Relaxed structures: CrCoPt2

In CrCoPt2, every Pt atom was replaced by Ni or Pd. Each began in the structure of CrCoPt2, and the atoms and the lattice relaxed within its symmetry.

CrCoPt2 (P4/mmm), spin-polarized, relaxed in r2SCAN (our DFT code) (doubtful):
{"group": "P4/mmm", "cell": {"a": 3.91, "c": 3.675}, "sites": [["Co", "1c", 0.5, 0.5, 0], ["Cr", "1a", 0, 0, 0], ["Pt", "2e", 0, 0.5, 0.5]]}

CrCoPt2 (P4/mmm), spin-polarized, relaxed in MS-PBEl (VASP):
{"group": "P4/mmm", "cell": {"a": 3.815, "c": 3.728}, "sites": [["Co", "1c", 0.5, 0.5, 0], ["Cr", "1a", 0, 0, 0], ["Pt", "2e", 0, 0.5, 0.5]]}

CrCoNi2 (P4/mmm), spin-polarized, relaxed in MS-PBEl (VASP):
{"group": "P4/mmm", "cell": {"a": 3.49, "c": 3.567}, "sites": [["Co", "1c", 0.5, 0.5, 0], ["Cr", "1a", 0, 0, 0], ["Ni", "2e", 0, 0.5, 0.5]]}

CrCoPd2 (P4/mmm), spin-polarized, relaxed in PBEsol (our DFT code) (doubtful):
{"group": "P4/mmm", "cell": {"a": 3.777, "c": 3.669}, "sites": [["Co", "1c", 0.5, 0.5, 0], ["Cr", "1a", 0, 0, 0], ["Pd", "2e", 0, 0.5, 0.5]]}

CrCoPd2 (P4/mmm), spin-polarized, relaxed in MS-PBEl (VASP):
{"group": "P4/mmm", "cell": {"a": 3.925, "c": 3.607}, "sites": [["Co", "1c", 0.5, 0.5, 0], ["Cr", "1a", 0, 0, 0], ["Pd", "2e", 0, 0.5, 0.5]]}

CrCoPd2 (P4/mmm), spin-polarized, relaxed in HSE06 (our DFT code) (doubtful: it relaxed to a cell whose proportions differ from the given one's by over 8%):
{"group": "P4/mmm", "cell": {"a": 4.193, "c": 3.355}, "sites": [["Co", "1c", 0.5, 0.5, 0], ["Cr", "1a", 0, 0, 0], ["Pd", "2e", 0, 0.5, 0.5]]}

CrCoPd2 (P4/mmm), spin-polarized, relaxed in HISS (our DFT code) (doubtful: it relaxed to a cell whose proportions differ from the given one's by over 8%):
{"group": "P4/mmm", "cell": {"a": 4.17, "c": 3.421}, "sites": [["Co", "1c", 0.5, 0.5, 0], ["Cr", "1a", 0, 0, 0], ["Pd", "2e", 0, 0.5, 0.5]]}

CrCoNi2 (P4/mmm), held on the lattice of CrCoPt2, spin-polarized, relaxed in r2SCAN (our DFT code):
{"group": "P4/mmm", "cell": {"a": 3.861, "c": 3.727}, "sites": [["Co", "1c", 0.5, 0.5, 0], ["Cr", "1a", 0, 0, 0], ["Ni", "2e", 0, 0.5, 0.5]]}

CrCoNi2 (P4/mmm), held on the lattice of CrCoPt2, spin-polarized, relaxed in PBEsol (our DFT code) (doubtful):
{"group": "P4/mmm", "cell": {"a": 3.79, "c": 3.68}, "sites": [["Co", "1c", 0.5, 0.5, 0], ["Cr", "1a", 0, 0, 0], ["Ni", "2e", 0, 0.5, 0.5]]}

CrCoNi2 (P4/mmm), held on the lattice of CrCoPt2, spin-polarized, relaxed in MS-PBEl (VASP):
{"group": "P4/mmm", "cell": {"a": 3.815, "c": 3.728}, "sites": [["Co", "1c", 0.5, 0.5, 0], ["Cr", "1a", 0, 0, 0], ["Ni", "2e", 0, 0.5, 0.5]]}

CrCoNi2 (P4/mmm), held on the lattice of CrCoPt2, spin-polarized, relaxed in HSE06 (our DFT code):
{"group": "P4/mmm", "cell": {"a": 4.015, "c": 3.602}, "sites": [["Co", "1c", 0.5, 0.5, 0], ["Cr", "1a", 0, 0, 0], ["Ni", "2e", 0, 0.5, 0.5]]}

CrCoNi2 (P4/mmm), held on the lattice of CrCoPt2, spin-polarized, relaxed in HISS (our DFT code) (doubtful):
{"group": "P4/mmm", "cell": {"a": 4.037, "c": 3.579}, "sites": [["Co", "1c", 0.5, 0.5, 0], ["Cr", "1a", 0, 0, 0], ["Ni", "2e", 0, 0.5, 0.5]]}
